Crystal record: HfZrSe2Te2 (P-3m1)

The starting structure is that of HfSe2 (P-3m1), with 1/2 of the Hf replaced by Zr and 1/2 of the Se replaced by Te in one ordered arrangement.

Structure relaxed by r2SCAN+D3(BJ) in the program VASP. Relaxed separately: rev-vdW-DF2 (Quantum ESPRESSO).

Computing times, on virtual CPUs of a shared Intel Xeon server
Method | k-points | One run
r2SCAN+D3(BJ) (VASP) | 11×11×3 | not given
r2SCAN+D3(BJ) (GPAW) | 11×11×3 | 3.1 min on 6 CPUs
rev-vdW-DF2 (Quantum ESPRESSO) | 11×11×3 | not given
rSCAN (GPAW) | 11×11×3 | 5.6 min on 2 CPUs
One run is the wall time to compute the 6-atom cell from scratch, at fixed geometry with those k-points, plus any analysis of its bands, orbitals and charges, which differs between methods.

The density of states is a broadened average over interpolated bands, and can be 20% or more from the value at the Fermi level itself.

Method | Formation energy (eV/atom) | Volume per atom (Å³) | Density of states at E_F (states/eV per atom)
r2SCAN+D3(BJ) | −1.273 | 27.91 | 0.21
rev-vdW-DF2 | −1.093 | 27.44 | 0.27

It has no band gap in r2SCAN+D3(BJ), and the states at the Fermi level are mainly Zr d and Hf d.

Trigonal, P-3m1 (No. 164), with a = 3.862 Å, c = 12.965 Å
Se 2d (1/3, 2/3, 0.1186)
Zr 1a (0, 0, 0)
Te 2d (2/3, 1/3, 0.3620)
Hf 1b (0, 0, 1/2)